Relaxed structures: Sn2GeS5Se

In a sheet of Sn2GeS5Se, every Ge atom was replaced by Zr or Pt. Each began in the structure of Sn2GeS5Se, and the atoms and the in-plane lattice relaxed within its symmetry.

A sheet of ZrSn2S5Se, relaxed in PBE (GPAW):
9
Lattice="6.4582 0.0155 0 -3.2157 5.6007 0 0 0 16.1271" pbc="T T F"
Se 0.05 3.81 6.519
S 6.358 0.015 6.689
S 3.283 1.79 6.689
Sn 1.091 1.849 8.012
Sn 4.289 3.747 8.012
Zr 4.331 0.055 8.45
S -1.02 1.957 9.602
S 2.193 3.665 9.583
S -1.147 5.593 9.583

A sheet of Sn2PtS5Se, relaxed in PBE (GPAW):
9
Lattice="6.367 0.0037 0 -3.1803 5.5158 0 0 0 16.0895" pbc="T T F"
Se 0.079 3.812 6.573
S 6.213 0.003 6.739
S 3.261 1.708 6.739
Pt 4.254 0.019 8.116
Sn 1.068 1.821 8.133
Sn 4.228 3.676 8.133
S 5.236 1.72 9.523
S 2.035 3.818 9.504
S -0.893 5.509 9.504

A sheet of ZrSn2S5Se, held on the lattice of Sn2GeS5Se, relaxed in PBE (GPAW):
9
Lattice="6.3032 0.0075 0 -3.1451 5.4625 0 0 0 16.0451" pbc="T T F"
Se 0.055 3.731 6.437
S 6.193 0.008 6.612
S 3.209 1.73 6.612
Sn 1.061 1.806 7.966
Sn 4.187 3.648 7.966
Zr 4.22 0.036 8.411
S -0.992 1.918 9.597
S 2.144 3.557 9.585
S -1.142 5.454 9.585
